Orthorhombic BaFeCoP2 from first principles

This crystal was built from BaFeCoP2 (I-4m2) by rearranging the Fe and Co atoms into a pattern of space group F222.

Method
We optimised the atoms and lattice with plane-wave r2SCAN in our DFT code, keeping the symmetry. We then ran the hybrid HSE06 (our DFT code) on the result. For comparison we relaxed it with PBEsol (our DFT code) and the machine-learned potential SevenNet-l3i5.

Computing times, on virtual CPUs of a shared AMD EPYC server
Method | k-points | One run
r2SCAN (our DFT code) | 7×7×7 | 2.7 min on 2 CPUs
r2SCAN (VASP) | 7×7×7 | not given
PBEsol (our DFT code) | 7×7×7 | 3.2 min on 1 CPU
r2SCAN+rVV10 (our DFT code) | 7×7×7 | 2.1 min on 6 CPUs
HSE06 (our DFT code) | 7×7×7 | 2.5 min on 16 CPUs
HISS (our DFT code) | 7×7×7 | 2.4 min on 16 CPUs
SevenNet-l3i5 | n/a | under 1 s on 1 CPU
PBEsol+DMFT (w2dynamics) | 8×8×8 | not given
One run is the wall time to compute the 15-atom cell from scratch, at fixed geometry with those k-points, plus any analysis of its bands, orbitals and charges, which differs between methods. DMFT's k-points and times are for primitive cells, which can have fewer atoms, and one run covers its bands and all the iterations of its loop.

The properties listed below are for a state with no moment on Co or Fe. The formation energy's elemental references include orthorhombic P. HSE06 tends to make a metal's bands too wide and its moments too large, so a GGA is often nearer to measurement. The density of states is a broadened average over interpolated bands, and can be 20% or more from the value at the Fermi level itself.

Properties
Property | Method and value
Formation energy (eV/atom) | r2SCAN gives −0.823, PBEsol gives −0.953, SevenNet-l3i5 gives −0.870
Volume per atom (Å³) | r2SCAN gives 17.63, PBEsol gives 17.09, SevenNet-l3i5 gives 17.99
Bulk modulus (GPa) | SevenNet-l3i5 gives 88
Density of states within 0.4 eV of E_F (states/eV per atom) | r2SCAN gives 0.48, HSE06 gives 0.29, PBEsol gives 0.55

It has no band gap in r2SCAN. It has none in HSE06 or HISS either. Dynamical mean-field theory (PBEsol+DMFT in w2dynamics; U = 7.3 eV and J = 0.88 eV on Co d; U = 6.6 eV and J = 0.82 eV on Fe d; a static U of 2 eV on P p) describes the paramagnet at 600 K. Such results depend on U and J, and some true Mott insulators stay metals. The paramagnet is a Fermi liquid. It has a mass enhancement of 1.2 and no large unscreened d moment.

Stability
At 0 K, SevenNet-l3i5 finds no imaginary vibration in a supercell of 60 atoms.

Structure
The crystal is orthorhombic (F222). Its primitive cell in fractional coordinates:
a, b, c = 5.292, 6.828, 8.368 Å; α, β, γ = 97.04°, 71.57°, 112.8°
P 0.34 0.6801 0
P 0.6684 0.6799 0.3332
P 0.0114 0.6799 0.6668
P 0.3218 0.3201 0.6668
P 0.66 0.3199 0
P 0.9983 0.3201 0.3332
Fe 0.0824 0.5 0.8352
Fe 0.4176 0.5 0.1648
Fe 0.25 0.5 0.5
Co 0.75 0.5 0.5
Co 0.5842 0.5 0.8316
Co 0.9158 0.5 0.1684
Ba 0 0 0
Ba 0.3332 0 0.3337
Ba 0.6668 0 0.6663